Relaxed structures: Mg3NF3

One point defect at a time was put into Mg3NF3: N vacancy; F vacancy; N interstitial. The perfect cell has 28 atoms. Its lattice was held, and the atoms relaxed.

A neutral N vacancy in Mg3NF3 (Pm-3m), 28-atom cell, spin-polarized, relaxed in PBEsol (Quantum ESPRESSO):
{"group": "Im-3m", "cell": {"a": 8.431}, "sites": [["F", "24h", 0, 0.249, 0.249], ["Mg", "12d", 0, 0.25, 0.5], ["Mg", "12e", 0, 0, 0.2557], ["N", "6b", 0, 0, 0.5]]}

A neutral F vacancy in Mg3NF3 (Pm-3m), 28-atom cell, spin-polarized, relaxed in PBEsol (Quantum ESPRESSO):
{"group": "I4/mmm", "cell": {"a": 8.431, "c": 8.431}, "sites": [["F", "2b", 0, 0, 0.5], ["F", "4c", 0, 0.5, 0], ["F", "16n", 0, 0.2526, 0.2519], ["Mg", "8f", 0.25, 0.25, 0.25], ["Mg", "8i", 0, 0.2512, 0], ["Mg", "8j", 0, 0.2504, 0.5], ["N", "8h", 0.2496, 0.2496, 0]]}

A neutral N interstitial in Mg3NF3 (Pm-3m), 28-atom cell, spin-polarized, relaxed in PBEsol (Quantum ESPRESSO):
{"group": "R-3m", "cell": {"a": 11.923, "c": 7.301}, "sites": [["F", "18f", 0, 0.2464, 0], ["F", "18h", 0.0897, 0.1794, 0.6546], ["Mg", "18g", 0, 0.2516, 0.5], ["Mg", "18h", 0.0881, 0.1762, 0.1807], ["N", "6c", 0, 0, 0.0933], ["N", "9e", 0, 0.5, 0]]}
